Sn2PtS2Se4 (P3m1)

The starting structure is that of SnSe2 (P-3m1), with 1/3 of the Sn replaced by Pt and 1/3 of the Se replaced by S in one ordered arrangement.

Method
VASP relaxed the cell in rev-vdW-DF2, with PBE PAW potentials (S, Se, Sn_d, Pt), a 450 eV cutoff, Gaussian smearing of 0.1 eV. That geometry also served for r2SCAN+rVV10 (VASP).

Computing times, on virtual CPUs of a shared server
Method | k-points | One run
rev-vdW-DF2 (VASP) | 11×11×2 | 2.5 min on 2 CPUs
r2SCAN+rVV10 (VASP) | 11×11×2 | 7.8 min on 2 CPUs
One run is the wall time to compute the 9-atom cell from scratch, at fixed geometry with those k-points, plus any analysis of its bands, orbitals and charges, which differs between methods.

Spin-orbit coupling is left out of the properties listed below, though the crystal holds Pt. The formation energy's elemental references include the S8 molecule.

Structure
Trigonal, P3m1 (No. 156), with a = 3.773 Å, c = 16.927 Å
S 1b (1/3, 2/3, 0.4401), 1b (1/3, 2/3, 0.7357)
Se 1c (2/3, 1/3, 0.2570), 1b (1/3, 2/3, 0.0812), 1c (2/3, 1/3, 0.5927), 1c (2/3, 1/3, 0.8884)
Sn 1a (0, 0, 0.9845), 1a (0, 0, 0.3527)
Pt 1a (0, 0, 0.6678)

Pt has 3 S at 2.46 and 3 Se at 2.52 Å.

Properties
Band gap (eV): rev-vdW-DF2 gives 0.00, r2SCAN+rVV10 gives 0.13
Formation energy (eV/atom): rev-vdW-DF2 gives −0.378
Volume per atom (Å³): rev-vdW-DF2 gives 23.19

It has no band gap in rev-vdW-DF2.